Monoclinic Ti4CoAl3 from first principles

The starting structure is that of Ti (P6_3/mmc), with 1/8 of the Ti replaced by Co and 3/8 of the Ti replaced by Al in one ordered arrangement.

Method
Structure relaxed by r2SCAN in our DFT code. Relaxed separately: the hybrid HSE06 (our DFT code) and PBEsol (our DFT code).

Computing times, on virtual CPUs of a shared AMD EPYC server
Method | k-points | One run
r2SCAN (our DFT code) | 12×12×12 | 1.9 min on 4 CPUs
r2SCAN (VASP) | 12×12×12 | not given
PBEsol (our DFT code) | 12×12×12 | 2.2 min on 2 CPUs
r2SCAN (our DFT code, second run) | 12×12×12 | 2.5 min on 2 CPUs
HSE06 (our DFT code) | 10×10×10 | 2 min on 16 CPUs
One run is the wall time to compute the 8-atom cell from scratch, at fixed geometry with those k-points, plus any analysis of its bands, orbitals and charges, which differs between methods.

The properties listed below are for a state with no moment on Co. HSE06 tends to make a metal's bands too wide and its moments too large, so a GGA is often nearer to measurement. The density of states is a broadened average over interpolated bands, and can be 20% or more from the value at the Fermi level itself. The k-mesh alone can make changes of about 3% in the density of states, so its trend here is hardly resolved.

Structure
{"space_group": "Cm (No. 8)", "abc_angstrom": [10.533, 3.022, 9.084], "angles": [90, 121.91, 90], "sites": [["Al", "2a", 0.6296, 0, 0.4475], ["Al", "2a", 0.1429, 0, 0.6937], ["Al", "2a", 0.6015, 0, 0.9376], ["Ti", "2a", 0.1272, 0, 0.2004], ["Ti", "2a", 0.8757, 0, 0.3059], ["Ti", "2a", 0.3812, 0, 0.5785], ["Ti", "2a", 0.3726, 0, 0.0351], ["Co", "2a", 0.8693, 0, 0.8012]]}

Stability
At 0 K, the machine-learned potential PET-OMat-S finds it unstable, with imaginary vibration in a supercell of 64 atoms (down to 37i cm⁻¹).

Properties
Formation energy (eV/atom): r2SCAN gives −0.241, HSE06 gives −0.191, PBEsol gives −0.257
Volume per atom (Å³): r2SCAN gives 15.34, HSE06 gives 15.30, PBEsol gives 15.08
Density of states at E_F (states/eV per atom): r2SCAN gives 0.87, HSE06 gives 0.52, PBEsol gives 0.95

It has no band gap in r2SCAN, and the states at the Fermi level are mainly Ti d. It has none in HSE06 either. The force field EAM has no result, as it relaxes the parent to another structure.